Relaxed structures from a DFT study of O on As's site in AlAs (F-43m)

They can include metastable forms and reference structures, such as a clean host or a free molecule. Learned potentials proposed many of the starting structures, and made any amorphous part.

A periodic cell (Al27As26O, charge -1), relaxed in DD-RSH-CAM:
54
Lattice="-8.5181 0 8.5181 0 8.5181 8.5181 -8.5181 8.5181 0" pbc="T T T"
Al -8.355 8.48 0.332
Al -6.011 8.483 2.675
Al -11.32 8.549 2.906
As -9.776 10.043 4.094
As -4.236 4.255 4.244
As -7.159 7.058 4.282
Al -5.65 5.699 5.649
Al -8.587 8.549 5.64
Al -11.316 11.321 5.637
Al -11.386 5.684 5.707
Al -8.52 2.825 5.755
Al -14.2 8.577 5.78
As -7.113 4.357 7.067
As -4.251 7.131 7.087
As -10.006 7.167 7.109
As -7.111 9.937 7.073
As -9.924 12.775 7.073
As -12.901 10.098 7.22
Al -11.296 2.843 8.546
Al -8.571 5.721 8.505
Al -2.81 5.702 8.485
Al -5.685 8.54 8.521
Al -11.459 8.577 8.518
Al -8.528 11.342 8.512
Al -5.668 14.149 8.506
Al -5.934 3.032 8.772
As -12.852 7.117 9.945
As -7.104 7.119 9.939
As -9.973 9.95 9.945
As -4.238 9.935 9.948
As -12.75 12.879 9.947
As -9.819 4.193 9.972
As -7.112 12.757 9.95
As -9.96 15.574 10
O -15.918 9.23 10.236
Al -16.432 11.066 10.755
Al -11.325 5.654 11.327
Al -8.524 8.536 11.36
Al -11.436 11.346 11.355
Al -5.675 11.341 11.367
Al -8.569 14.114 11.411
Al -14.183 14.245 11.408
As -12.924 9.87 12.662
As -15.65 12.719 12.657
As -9.942 7.108 12.777
As -7.109 9.948 12.809
As -9.998 12.71 12.835
As -12.789 15.687 12.845
Al -14.227 11.367 14.135
Al -11.356 8.555 14.189
Al -17.008 14.175 14.162
As -12.77 12.717 15.61
As -15.625 15.633 15.689
As -9.828 9.863 15.758

A periodic cell (Al27As26O, net moment 1 μB), relaxed in DD-RSH-CAM:
54
Lattice="-8.5181 0 8.5181 0 8.5181 8.5181 -8.5181 8.5181 0" pbc="T T T"
Al -2.825 2.826 0.013
Al -5.686 5.682 0.004
Al -8.345 8.671 0.36
Al -6.037 8.671 2.669
Al -8.341 10.991 2.665
As -4.251 4.276 4.227
As -7.143 7.119 4.237
As -9.913 9.901 4.231
Al -2.787 2.874 5.625
Al -5.655 5.726 5.626
Al -8.521 2.817 5.713
Al -14.21 8.522 5.711
Al -8.554 8.482 5.715
Al -5.693 11.346 5.663
As -7.085 4.303 7.052
As -9.971 7.067 7.14
As -4.252 7.123 7.089
As -7.111 9.927 7.1
As -12.741 9.968 7.059
As -9.906 12.792 7.088
Al -5.6 2.93 8.436
Al -8.518 5.643 8.533
Al -2.786 5.727 8.49
Al -11.392 8.521 8.529
Al -5.687 8.514 8.524
Al -8.52 11.349 8.524
As -7.105 7.088 9.941
As -9.954 9.937 9.939
As -4.264 9.927 9.948
As -12.735 12.82 9.92
As -7.108 12.777 9.946
As -9.85 4.152 9.972
As -12.891 7.189 9.956
As -9.915 15.638 9.982
O -15.981 9.549 10.306
Al -11.35 5.689 11.33
Al -8.518 8.52 11.354
Al -11.394 11.336 11.357
Al -5.685 11.349 11.358
Al -14.213 14.163 11.355
Al -8.553 14.151 11.392
Al -11.396 17 11.392
As -12.893 9.904 12.688
As -15.651 12.672 12.688
As -9.935 7.107 12.773
As -7.103 9.937 12.788
As -9.973 12.734 12.81
As -12.82 15.585 12.809
Al -11.353 8.539 14.192
Al -17.011 14.206 14.188
Al -11.383 14.17 14.221
As -12.797 12.75 15.635
As -9.852 9.901 15.73
As -15.638 15.706 15.726
